Crystal record: TiWCN (R3m)

The starting structure is that of NbN (Fm-3m), with half of the N replaced by C and Nb replaced by equal parts of Ti and W in one ordered arrangement.

How was it computed?
Structure relaxed by PBEsol in the program VASP. Relaxed separately: the machine-learned potential PET-MAD-S 1.6 and RPBE (our DFT code).

Computing times, on virtual CPUs of a shared Intel Xeon (Granite Rapids) server
Method | k-points | One run
PBEsol (VASP) | 13×13×13 | not given
RPBE (our DFT code) | 13×13×13 | 14 s on 1 CPU
r2SCAN (our DFT code) | 13×13×13 | 80 s on 1 CPU
PET-MAD-S 1.6 | n/a | under 1 s on 1 CPU
One run is the wall time to compute the 4-atom cell from scratch, at fixed geometry with those k-points, plus any analysis of its bands, orbitals and charges, which differs between methods.

A machine-learned potential finds that this structure, once disturbed, distorts and gains at least 20 meV per atom. The density of states is a broadened average over interpolated bands, and can be 20% or more from the value at the Fermi level itself. The formation energy's elemental references include diamond-cubic C. The Fermi velocity is from interpolated bands, which at times puts it 10 to 20% too low.

What does the calculation predict?
Property | Method and value
Formation energy (eV/atom) | PBEsol gives −0.804, RPBE gives −0.586
Volume per atom (Å³) | PBEsol gives 9.90, PET-MAD-S 1.6 gives 10.09, RPBE gives 10.32
Bulk modulus (GPa) | PET-MAD-S 1.6 gives 262
Density of states at E_F (states/eV per atom) | PBEsol gives 0.33, RPBE gives 0.34
Mean Fermi velocity (10⁵ m/s) | PBEsol gives 6.3, RPBE gives 6.0

It has no band gap in PBEsol, and the states at the Fermi level are mainly W d and Ti d.

What is known of its stability?
At 0 K, PET-MAD-S 1.6 finds it unstable, with imaginary vibration in a supercell of 32 atoms (down to 216i cm⁻¹).

Where are the atoms?
data_TiWCN
_symmetry_space_group_name_H-M 'R3m'
_symmetry_Int_Tables_number 160
_cell_length_a 3.028
_cell_length_b 3.028
_cell_length_c 14.958
_cell_angle_alpha 90
_cell_angle_beta 90
_cell_angle_gamma 120
loop_
_atom_site_label
_atom_site_fract_x
_atom_site_fract_y
_atom_site_fract_z
C1 0 0 0.9981
N1 0 0 0.5013
Ti1 0 0 0.2561
W1 0 0 0.7445